Computed properties of LaB12Pb (P4/mmm)

LaB12Pb was modelled from BaB12Si (P4/mmm; itself made from BaB6 by substitution) by replacing Ba by La, then replacing Si by Pb.

How was it computed?
We optimised the atoms and lattice with plane-wave PBEsol in VASP, keeping the symmetry. For comparison we relaxed it with the machine-learned potential MACE-MPA-0.

Computing times, on virtual CPUs of a shared server
Method | k-points | One run
PBEsol (VASP) | 7×7×4 | 2.3 min on 1 CPU
revTPSS (VASP) | 7×7×4 | 6.6 min on 2 CPUs
MACE-MPA-0 | n/a | under 1 s on 1 CPU
One run is the wall time to compute the 14-atom cell from scratch, at fixed geometry with those k-points, plus any analysis of its bands, orbitals and charges, which differs between methods.

The density of states is a broadened average over interpolated bands, and can be 20% or more from the value at the Fermi level itself.

What does the calculation predict?
Property | PBEsol | MACE-MPA-0
Formation energy (eV/atom) | −0.198 | −0.237
Volume per atom (Å³) | 10.31 | 10.54
Bulk modulus (GPa) | n/a | 184
Density of states within 0.4 eV of E_F (states/eV per atom) | 0.09 | n/a

It has no band gap in PBEsol, and the states at the Fermi level are mainly B p and La d.

What is known of its stability?
At 0 K, MACE-MPA-0 finds no imaginary vibration in a supercell of 56 atoms.

Where are the atoms?
The crystal is tetragonal (P4/mmm). Its primitive cell in extended XYZ format, in Å:
14
Lattice="4.1603 0 0 0 4.1603 0 0 0 8.3414" pbc="T T T"
B 2.08 2.08 0.847
B 2.08 3.325 2.104
B 2.08 0.836 2.104
B 0.836 2.08 2.104
B 3.325 2.08 2.104
B 2.08 2.08 3.341
B 2.08 2.08 5
B 2.08 3.325 6.237
B 2.08 0.836 6.237
B 0.836 2.08 6.237
B 3.325 2.08 6.237
B 2.08 2.08 7.494
Pb 0 0 0
La 0 0 4.171